Magnetic moments of Y3Co9Ni4B2 (P6/mmm)

The starting structure is that of Y3Co13B2 (P6/mmm), with the Co on one of its sites replaced by Ni.

Method
VASP relaxed the atoms and the lattice in PBE, with PBE PAW potentials (B, Co, Ni_pv, Y_sv), a 520 eV cutoff, Gaussian smearing of 0.1 eV and 6×6×3 k-points along the computed cell's own vectors. The spins are collinear and spin–orbit coupling is left out, so no moment has an orbital part. An atom's moment is the part within a sphere round it, so the atoms' moments needn't add up to the cell's. In a test, such moments on V to Ni lay typically 0.2 to 0.4 μB from measured ordered moments.

Computing times, on virtual CPUs of a shared Intel Xeon server
Method | k-points | Work | Runs | Total CPU time
PBE (VASP) | 6×6×3 | 1 cell of 18 atoms, relaxed | 4 | 4.8 h
A total includes any relaxation, mostly from another method's geometry, and further runs for band edges, spin states, other properties or references, whose cells and meshes can differ.

The PBE formation energy is against the pure elements, each relaxed by the same method, and has no fitted corrections. In a test on known compounds, such values lay typically 0.05 eV per atom from measured enthalpies, and over 0.18 in one case of ten. It doesn't show whether the crystal is stable against other compounds.

Structure
The crystal is hexagonal, P6/mmm (No. 191), with a = 4.928 Å, c = 10.907 Å. These and the sites are of the conventional cell, and the computed one has 18 atoms.

Element | Site | Position | Spin moment in PBE (μB)
B | 2c | 1/3, 2/3, 0 | −0.04
Co | 6i | 0, 1/2, 0.1346 | 0.66
Co | 3g | 0, 1/2, 1/2 | 1.51
Ni | 4h | 1/3, 2/3, 0.3173 | 0.42
Y | 2e | 0, 0, 0.3209 | −0.20
Y | 1a | 0, 0, 0 | −0.15

Results
Net spin moment of the 18-atom cell: PBE gives 9.05 μB
Formation energy: PBE gives −0.285 eV/atom
Volume: PBE gives 12.75 Å³ per atom

In PBE the state given has parallel spins, and no gap or one of under 0.1 eV. Its spins started with sizes of 2.5 μB on Co and 1.5 μB on Ni. The crystal was first relaxed from a start with parallel spins, and two other patterns of signs were then tried at that geometry. Both ended with much the same moments as the first. An order that wasn't tried may lie lower. The relaxation kept the symmetry of the atoms and their starting spins. Any distortions of under 0.02 Å were then averaged out.